Relaxed structures: CrAs2

In CrAs2, every Cr atom was replaced by Mo or W. Each began in the structure of CrAs2, and the atoms and the lattice relaxed within its symmetry.

CrAs2 (P63/mmc), relaxed in AM05 (VASP):
{"group": "P6_3/mmc", "cell": {"a": 3.299, "c": 10.606}, "sites": [["As", "4e", 0, 0, 0.1147], ["Cr", "2c", "1/3", "2/3", 0.25]]}

CrAs2 (P63/mmc), relaxed in r2SCAN-L (VASP):
{"group": "P6_3/mmc", "cell": {"a": 3.377, "c": 10.594}, "sites": [["As", "4e", 0, 0, 0.1156], ["Cr", "2c", "1/3", "2/3", 0.25]]}

CrAs2 (P63/mmc), relaxed in HSE12s (our DFT code):
{"group": "P6_3/mmc", "cell": {"a": 3.301, "c": 10.421}, "sites": [["As", "4e", 0, 0, 0.1151], ["Cr", "2c", "1/3", "2/3", 0.25]]}

MoAs2 (P63/mmc), relaxed in PBEsol (our DFT code):
{"group": "P6_3/mmc", "cell": {"a": 3.429, "c": 10.944}, "sites": [["As", "4e", 0, 0, 0.1102], ["Mo", "2c", "1/3", "2/3", 0.25]]}

MoAs2 (P63/mmc), relaxed in AM05 (VASP):
{"group": "P6_3/mmc", "cell": {"a": 3.423, "c": 10.955}, "sites": [["As", "4e", 0, 0, 0.1104], ["Mo", "2c", "1/3", "2/3", 0.25]]}

MoAs2 (P63/mmc), relaxed in r2SCAN-L (VASP):
{"group": "P6_3/mmc", "cell": {"a": 3.506, "c": 10.93}, "sites": [["As", "4e", 0, 0, 0.1111], ["Mo", "2c", "1/3", "2/3", 0.25]]}

MoAs2 (P63/mmc), relaxed in HSE06 (our DFT code):
{"group": "P6_3/mmc", "cell": {"a": 3.452, "c": 10.824}, "sites": [["As", "4e", 0, 0, 0.1105], ["Mo", "2c", "1/3", "2/3", 0.25]]}

MoAs2 (P63/mmc), relaxed in HSE12s (our DFT code):
{"group": "P6_3/mmc", "cell": {"a": 3.448, "c": 10.789}, "sites": [["As", "4e", 0, 0, 0.1105], ["Mo", "2c", "1/3", "2/3", 0.25]]}

WAs2 (P63/mmc), relaxed in r2SCAN (our DFT code):
{"group": "P6_3/mmc", "cell": {"a": 3.503, "c": 10.876}, "sites": [["As", "4e", 0, 0, 0.1116], ["W", "2c", "1/3", "2/3", 0.25]]}

WAs2 (P63/mmc), relaxed in PBEsol (our DFT code):
{"group": "P6_3/mmc", "cell": {"a": 3.45, "c": 10.966}, "sites": [["As", "4e", 0, 0, 0.1107], ["W", "2c", "1/3", "2/3", 0.25]]}

WAs2 (P63/mmc), relaxed in AM05 (VASP):
{"group": "P6_3/mmc", "cell": {"a": 3.441, "c": 10.97}, "sites": [["As", "4e", 0, 0, 0.1109], ["W", "2c", "1/3", "2/3", 0.25]]}

WAs2 (P63/mmc), relaxed in r2SCAN-L (VASP):
{"group": "P6_3/mmc", "cell": {"a": 3.517, "c": 10.961}, "sites": [["As", "4e", 0, 0, 0.1117], ["W", "2c", "1/3", "2/3", 0.25]]}

WAs2 (P63/mmc), relaxed in HSE06 (our DFT code):
{"group": "P6_3/mmc", "cell": {"a": 3.475, "c": 10.848}, "sites": [["As", "4e", 0, 0, 0.1108], ["W", "2c", "1/3", "2/3", 0.25]]}

WAs2 (P63/mmc), relaxed in HSE12s (our DFT code):
{"group": "P6_3/mmc", "cell": {"a": 3.472, "c": 10.807}, "sites": [["As", "4e", 0, 0, 0.1108], ["W", "2c", "1/3", "2/3", 0.25]]}

MoAs2 (P63/mmc), held on the lattice of CrAs2, relaxed in r2SCAN (our DFT code):
{"group": "P6_3/mmc", "cell": {"a": 3.364, "c": 10.527}, "sites": [["As", "4e", 0, 0, 0.1083], ["Mo", "2c", "1/3", "2/3", 0.25]]}

MoAs2 (P63/mmc), held on the lattice of CrAs2, relaxed in PBEsol (our DFT code):
{"group": "P6_3/mmc", "cell": {"a": 3.305, "c": 10.595}, "sites": [["As", "4e", 0, 0, 0.1074], ["Mo", "2c", "1/3", "2/3", 0.25]]}

MoAs2 (P63/mmc), held on the lattice of CrAs2, relaxed in AM05 (VASP):
{"group": "P6_3/mmc", "cell": {"a": 3.3, "c": 10.606}, "sites": [["As", "4e", 0, 0, 0.1076], ["Mo", "2c", "1/3", "2/3", 0.25]]}

MoAs2 (P63/mmc), held on the lattice of CrAs2, relaxed in r2SCAN-L (VASP):
{"group": "P6_3/mmc", "cell": {"a": 3.376, "c": 10.6}, "sites": [["As", "4e", 0, 0, 0.1083], ["Mo", "2c", "1/3", "2/3", 0.25]]}

MoAs2 (P63/mmc), held on the lattice of CrAs2, relaxed in HSE06 (our DFT code):
{"group": "P6_3/mmc", "cell": {"a": 3.31, "c": 10.477}, "sites": [["As", "4e", 0, 0, 0.1077], ["Mo", "2c", "1/3", "2/3", 0.25]]}

MoAs2 (P63/mmc), held on the lattice of CrAs2, relaxed in HSE12s (our DFT code):
{"group": "P6_3/mmc", "cell": {"a": 3.301, "c": 10.424}, "sites": [["As", "4e", 0, 0, 0.1077], ["Mo", "2c", "1/3", "2/3", 0.25]]}
